Hg4SiGe3Se4 (Cm)

Hg4SiGe3Se4 was derived from HgGeSe (Pmn21) by replacing 25% of the Ge by Si in an ordered pattern.

How was it computed?
We optimised the atoms and lattice with plane-wave PBEsol in our DFT code, keeping the symmetry.

Computing times, on virtual CPUs of a shared AMD EPYC server
Method | k-points | One run
PBEsol (our DFT code) | 5×5×4 | 3 min on 1 CPU
HSE06 (VASP) | 3×3×2 | not given
One run is the wall time to compute the 12-atom cell from scratch, at fixed geometry with those k-points, plus any analysis of its bands, orbitals and charges, which differs between methods.

Where are the atoms?
The crystal is monoclinic (Cm). Its primitive cell in POSCAR format:
Hg4SiGe3Se4
1.0
-3.728 -0.0066 -5.4885
3.728 -0.0066 -5.4885
0 -7.0036 -0.0089
Si Ge Se Hg
1 3 4 4
Direct
0.7505 0.7505 0.3758
0.2494 0.2494 0.3692
0.744 0.2465 0.6295
0.2465 0.744 0.6295
0.9763 0.9763 0.3707
0.4857 0.4857 0.3704
0.4936 0.9726 0.62
0.9726 0.4936 0.62
0.0216 0.0216 0.9508
0.4713 0.4713 0.9492
0.5097 0.982 0.0574
0.982 0.5097 0.0574

What does the calculation predict?
Formation energy (eV/atom): PBEsol gives −0.079
Volume per atom (Å³): PBEsol gives 23.88

It has no band gap in PBEsol. r2SCAN in our DFT code has no result, as it relaxes the crystal to another structure. The machine-learned potential SevenNet-0+D3(BJ) has no result, as it relaxes the crystal to another structure.

What is known of its stability?
At 0 K, PBEsol finds it unstable against strain.